Relaxed structures: CsK3Au2Sb2

One point defect at a time was put into CsK3Au2Sb2: Cs vacancy; Au vacancy; K interstitial. The perfect cell has 32 atoms. Its lattice was held, and the atoms relaxed.

CsK3Au2Sb2 (Pm), relaxed in r2SCAN+rVV10:
{"group": "Pm", "cell": {"a": 6.31, "b": 6.642, "c": 7.043, "beta": 108.14}, "sites": [["Au", "2c", 0.5195, 0.2604, 0.1573], ["Cs", "1a", 0.9781, 0, 0.0048], ["K", "1a", 0.3269, 0, 0.6856], ["K", "1b", 0.0447, 0.5, 0.3017], ["K", "1b", 0.6896, 0.5, 0.6247], ["Sb", "1a", 0.7339, 0, 0.4352], ["Sb", "1b", 0.2741, 0.5, 0.8709]]}

A neutral Cs vacancy in CsK3Au2Sb2 (Pm), 32-atom cell, spin-polarized, relaxed in r2SCAN:
31
Lattice="-4.2103 6.7914 -6.646 4.2103 6.7914 6.646 8.5444 0 -6.8193" pbc="T T T"
Sb 1.722 6.791 -10.458
K -1.348 6.791 -8.72
K 4.637 6.791 -8.549
Sb 4.436 3.379 -7.578
Sb 4.436 10.204 -7.578
Cs 8.275 6.791 -6.789
Au -1.37 5.034 -5.684
Au -1.37 8.549 -5.684
Au 5.184 1.743 -5.647
Au 5.204 5.024 -5.636
Au 5.204 8.559 -5.636
Au 5.184 11.84 -5.647
K 1.898 4.292 -5.1
K 1.898 9.291 -5.1
K 8.251 3.341 -4.799
K 8.251 10.242 -4.799
Sb -0.658 6.791 -3.85
Sb 5.811 6.791 -3.761
K -1.046 3.401 -2.647
K -1.046 10.182 -2.647
K 5.277 3.343 -2.537
K 5.277 10.239 -2.537
K 9.015 6.791 -2.119
K 2.718 6.791 -2.039
Sb 2.056 3.412 -0.957
Sb 2.056 10.17 -0.957
Cs 12.546 6.791 -0.181
Cs 6.23 6.791 0.249
Au 2.893 5.018 0.97
Au 2.893 8.564 0.97
Sb 3.454 6.791 2.838

A neutral Cs vacancy in CsK3Au2Sb2 (Pm), 32-atom cell, spin-polarized, relaxed in PBEsol:
31
Lattice="-4.2443 6.6038 -6.6054 4.2443 6.6038 6.6054 8.4749 0 -6.69" pbc="T T T"
Sb 1.753 6.604 -10.337
K -1.375 6.604 -8.743
K 4.599 6.604 -8.419
Sb 4.289 3.26 -7.473
Sb 4.289 9.947 -7.473
Cs 8.237 6.604 -6.666
Au -1.409 4.904 -5.633
Au -1.409 8.303 -5.633
Au 5.123 1.681 -5.546
Au 5.164 4.839 -5.538
Au 5.164 8.369 -5.538
Au 5.123 11.526 -5.546
K 1.83 4.109 -4.98
K 1.83 9.099 -4.98
K 8.197 3.206 -4.648
K 8.197 10.002 -4.648
Sb -0.666 6.604 -3.777
Sb 5.814 6.604 -3.697
K -1.11 3.309 -2.569
K -1.11 9.899 -2.569
K 5.215 3.248 -2.416
K 5.215 9.96 -2.416
K 9.015 6.604 -2.119
K 2.729 6.604 -2.033
Sb 1.986 3.297 -0.955
Sb 1.986 9.91 -0.955
Cs 12.527 6.604 -0.156
Cs 6.224 6.604 0.207
Au 2.922 4.844 0.964
Au 2.922 8.364 0.964
Sb 3.543 6.604 2.807

A neutral Cs vacancy in CsK3Au2Sb2 (Pm), 32-atom cell, spin-polarized, relaxed in r2SCAN+rVV10:
31
Lattice="-4.187 6.642 -6.6498 4.187 6.642 6.6498 8.4314 0 -6.7816" pbc="T T T"
Sb 1.717 6.642 -10.411
K -1.388 6.642 -8.783
K 4.578 6.642 -8.499
Sb 4.329 3.293 -7.554
Sb 4.329 9.991 -7.554
Cs 8.178 6.642 -6.771
Au -1.377 4.921 -5.698
Au -1.377 8.363 -5.698
Au 5.1 1.71 -5.593
Au 5.133 4.895 -5.595
Au 5.133 8.389 -5.595
Au 5.1 11.574 -5.593
K 1.845 4.098 -5.027
K 1.845 9.186 -5.027
K 8.154 3.262 -4.74
K 8.154 10.022 -4.74
Sb -0.663 6.642 -3.841
Sb 5.789 6.642 -3.727
K -1.075 3.329 -2.639
K -1.075 9.955 -2.639
K 5.213 3.267 -2.466
K 5.213 10.017 -2.466
K 2.685 6.642 -2.082
K 8.943 6.642 -2.102
Sb 1.99 3.335 -0.986
Sb 1.99 9.949 -0.986
Cs 12.396 6.642 -0.167
Cs 6.171 6.642 0.206
Au 2.905 4.884 0.952
Au 2.905 8.4 0.952
Sb 3.475 6.642 2.827

A neutral Au vacancy in CsK3Au2Sb2 (Pm), 32-atom cell, relaxed in r2SCAN:
31
Lattice="-4.2103 6.7914 -6.646 4.2103 6.7914 6.646 8.5444 0 -6.8193" pbc="T T T"
Sb 1.701 6.774 -10.541
K 4.969 6.761 -8.869
K -1.441 6.785 -8.846
Sb 4.198 3.402 -7.571
Sb 4.196 10.168 -7.602
Cs 8.413 6.84 -6.796
Cs 8.527 0.069 -6.705
Cs 2.043 6.767 -6.716
Au 5.147 1.75 -5.719
Au -1.215 5.015 -5.661
Au 5.128 5.061 -5.715
Au 5.137 8.543 -5.72
Au 5.143 11.811 -5.734
K 8.084 3.504 -4.814
K 1.706 10.113 -4.762
K 8.15 10.199 -4.808
K 1.76 3.435 -4.673
Sb 5.916 6.804 -3.874
Sb -0.447 6.739 -3.847
K 5.186 3.408 -2.61
K 5.197 10.183 -2.593
K -1.16 3.366 -2.457
K -1.197 10.167 -2.543
K 2.779 6.784 -2.151
K 9.166 6.794 -2.183
Sb 2.017 10.189 -0.889
Sb 2.056 3.351 -0.792
Cs 6.241 6.793 -0.022
Au 2.954 5.017 1.018
Au 2.985 8.59 1.017
Sb 3.702 6.8 2.845

A neutral Au vacancy in CsK3Au2Sb2 (Pm), 32-atom cell, relaxed in PBEsol:
31
Lattice="-4.2443 6.6038 -6.6054 4.2443 6.6038 6.6054 8.4749 0 -6.69" pbc="T T T"
Cs 4.216 6.649 -13.213
Sb 1.68 6.579 -10.407
K -1.456 6.604 -8.794
K 4.921 6.571 -8.787
Sb 4.081 3.302 -7.458
Sb 4.081 9.894 -7.507
Cs 2.007 6.572 -6.652
Cs 8.34 6.657 -6.711
Au 5.094 1.69 -5.625
Au -1.254 4.834 -5.606
Au 5.077 4.925 -5.625
Au 5.083 8.319 -5.632
Au 5.087 11.479 -5.638
K 8.018 3.396 -4.677
K 1.67 9.86 -4.67
K 8.089 9.906 -4.658
K 1.71 3.32 -4.563
Sb -0.431 6.535 -3.816
Sb 5.928 6.626 -3.792
K 5.125 3.319 -2.506
K -1.244 9.885 -2.499
K 5.131 9.9 -2.475
K -1.204 3.275 -2.372
K 2.779 6.598 -2.172
K 9.161 6.607 -2.159
Sb 1.943 9.895 -0.881
Sb 2.003 3.277 -0.754
Cs 6.232 6.611 -0.023
Au 2.954 4.938 1.012
Au 2.979 8.352 1.021
Sb 3.792 6.633 2.858

A neutral Au vacancy in CsK3Au2Sb2 (Pm), 32-atom cell, relaxed in r2SCAN+rVV10:
31
Lattice="-4.187 6.642 -6.6498 4.187 6.642 6.6498 8.4314 0 -6.7816" pbc="T T T"
Cs 4.215 6.692 -13.326
Sb 1.666 6.63 -10.508
K -1.452 6.637 -8.839
K 4.882 6.616 -8.843
Sb 4.102 3.329 -7.572
Sb 4.108 9.948 -7.602
Cs 8.282 6.686 -6.774
Cs 1.974 6.623 -6.716
Au 5.072 1.722 -5.697
Au -1.219 4.875 -5.651
Au 5.053 4.943 -5.692
Au 5.061 8.366 -5.694
Au 5.074 11.545 -5.708
K 8.008 3.411 -4.758
K 1.679 9.894 -4.743
K 8.075 9.967 -4.75
K 1.753 3.348 -4.641
Sb -0.452 6.595 -3.842
Sb 5.859 6.655 -3.838
K 5.128 3.334 -2.586
K 5.128 9.961 -2.567
K -1.194 9.945 -2.542
K -1.153 3.293 -2.429
K 2.739 6.634 -2.151
K 9.059 6.646 -2.162
Sb 1.97 9.959 -0.91
Sb 2.032 3.275 -0.787
Cs 6.158 6.644 -0.019
Au 2.928 4.927 1.027
Au 2.954 8.414 1.03
Sb 3.698 6.664 2.878

A neutral K interstitial in CsK3Au2Sb2 (Pm), 32-atom cell, relaxed in r2SCAN:
33
Lattice="-4.2103 6.7914 -6.646 4.2103 6.7914 6.646 8.5444 0 -6.8193" pbc="T T T"
Sb 1.47 6.806 -10.534
K 4.781 6.881 -8.979
Sb 4.222 10.178 -7.651
Sb 4.266 3.648 -7.432
Cs 8.235 6.887 -7.048
Cs 2.006 6.915 -6.692
Cs 8.472 13.043 -6.649
K 7.592 2.716 -5.651
Au -1.164 4.924 -5.724
Au -1.347 8.726 -5.645
Au 5.194 8.686 -5.635
Au 5.165 11.635 -5.587
Au 5.267 5.242 -5.549
Au 4.615 1.897 -5.421
K 1.704 3.439 -4.693
K 8.274 9.833 -4.588
K 1.946 10.166 -4.608
K 8.952 5.099 -4.033
Sb -0.614 6.819 -3.956
Sb 6.027 7.016 -3.738
K -1.195 3.486 -2.64
K 5.174 3.491 -2.473
K -1.08 10.041 -2.471
K 5.265 10.3 -2.411
K 2.762 6.788 -2.271
K 2.671 0.137 -2.083
K 9.201 7.086 -1.531
Sb 1.899 3.554 -0.899
Sb 2.097 10.005 -0.877
Cs 6.043 6.713 0.115
Au 3.068 4.946 1.08
Au 2.836 8.401 1.116
Sb 3.569 6.726 3.036

A neutral K interstitial in CsK3Au2Sb2 (Pm), 32-atom cell, relaxed in PBEsol:
33
Lattice="-4.2443 6.6038 -6.6054 4.2443 6.6038 6.6054 8.4749 0 -6.69" pbc="T T T"
Sb 1.456 6.578 -10.431
K 4.728 6.672 -8.905
Sb 4.116 9.85 -7.545
Sb 4.12 3.553 -7.294
Cs 8.173 6.676 -6.941
Cs 1.892 6.727 -6.681
Cs 8.495 12.814 -6.524
Au -1.227 4.749 -5.655
Au 5.121 8.325 -5.586
Au -1.318 8.52 -5.572
K 7.386 2.794 -5.495
Au 5.094 5.259 -5.525
Au 5.148 11.235 -5.504
Au 4.512 1.818 -5.298
K 1.634 3.351 -4.58
K 8.169 9.608 -4.491
K 1.893 9.889 -4.526
K 9.029 4.972 -3.919
Sb -0.583 6.614 -3.906
Sb 6.074 6.798 -3.617
K -1.255 3.364 -2.595
K 5.111 3.411 -2.369
K -1.106 9.763 -2.38
K 2.778 6.587 -2.313
K 5.193 9.979 -2.304
K 2.707 0.126 -2.103
K 9.25 6.879 -1.41
Sb 2.026 9.7 -0.852
Sb 1.831 3.451 -0.847
Cs 6.047 6.538 0.113
Au 3.114 4.859 1.035
Au 2.834 8.1 1.098
Sb 3.684 6.533 3.051

A neutral K interstitial in CsK3Au2Sb2 (Pm), 32-atom cell, relaxed in r2SCAN+rVV10:
33
Lattice="-4.187 6.642 -6.6498 4.187 6.642 6.6498 8.4314 0 -6.7816" pbc="T T T"
Sb 1.469 6.641 -10.48
K 4.711 6.715 -8.935
Sb 4.143 9.952 -7.62
Sb 4.164 3.549 -7.405
Cs 8.127 6.737 -6.99
Cs 1.92 6.752 -6.686
Cs 8.358 12.836 -6.65
Au -1.188 4.801 -5.697
K 7.462 2.718 -5.582
Au 5.103 8.433 -5.63
Au -1.358 8.519 -5.613
Au 5.093 11.38 -5.56
Au 5.142 5.174 -5.548
Au 4.544 1.825 -5.387
K 1.662 3.348 -4.639
K 8.155 9.7 -4.573
K 1.897 9.964 -4.599
K 8.909 4.97 -4.004
Sb -0.605 6.651 -3.903
Sb 5.987 6.846 -3.686
K -1.201 3.387 -2.614
K 5.115 3.414 -2.449
K -1.074 9.819 -2.45
K 5.196 10.05 -2.38
K 2.728 6.628 -2.288
K 2.661 0.091 -2.085
K 9.105 6.916 -1.53
Sb 1.879 3.449 -0.894
Sb 2.049 9.796 -0.89
Cs 5.983 6.601 0.089
Au 3.046 4.894 1.028
Au 2.811 8.203 1.096
Sb 3.595 6.584 3.044
